Computed properties of Nb2Ta2CN3 (Cmmm)

Nb2Ta2CN3 was derived from Nb2V2CN3 (Cmmm; itself made from NbN by substitution) by replacing V by Ta.

Structure relaxed by PBEsol in the program VASP. Relaxed separately: the machine-learned potential PET-MAD-S 1.6.

Computing times, on virtual CPUs of a shared server
Method | k-points | Work | Runs | Total CPU time
PBEsol (VASP) | 8×8×13 | 6 cells of 8 atoms, relaxed | 40 | 1.7 h
r2SCAN (VASP) | 8×8×13 | 6 cells of 8 atoms, fixed geometry | 16 | 64 min
PET-MAD-S 1.6 | n/a | 6 cells of 8 atoms, relaxed, some with phonons and elastic constants | 178 | 1.1 min
This crystal was computed as one of a series. A total includes any relaxation, mostly from another method's geometry, and further runs for band edges, spin states, other properties or references, whose cells and meshes can differ.

A machine-learned potential finds that this structure, once disturbed, distorts and gains at least 8 meV per atom. The formation energy's elemental references include diamond-cubic C. The density of states is a broadened average over interpolated bands, and can be 20% or more from the value at the Fermi level itself.

Formation energy (eV/atom): PBEsol gives −1.056, PET-MAD-S 1.6 gives −1.072
Volume per atom (Å³): PBEsol gives 10.66, PET-MAD-S 1.6 gives 10.94
Bulk modulus (GPa): PET-MAD-S 1.6 gives 285
Density of states at E_F (states/eV per atom): PBEsol gives 0.37

It has no band gap in PBEsol, and the states at the Fermi level are mainly Nb d and Ta d.

At 0 K, PET-MAD-S 1.6 finds it unstable, with imaginary vibration in a supercell of 64 atoms (down to 142i cm⁻¹).

{"space_group": "Cmmm (No. 65)", "abc_angstrom": [6.238, 8.794, 3.108], "angles": [90, 90, 90], "sites": [["C", "2d", 0, 0, 0.5], ["N", "4e", 0.25, 0.25, 0], ["N", "2c", 0, 0.5, 0.5], ["Ta", "4g", 0.2392, 0, 0], ["Nb", "4j", 0, 0.2436, 0.5]]}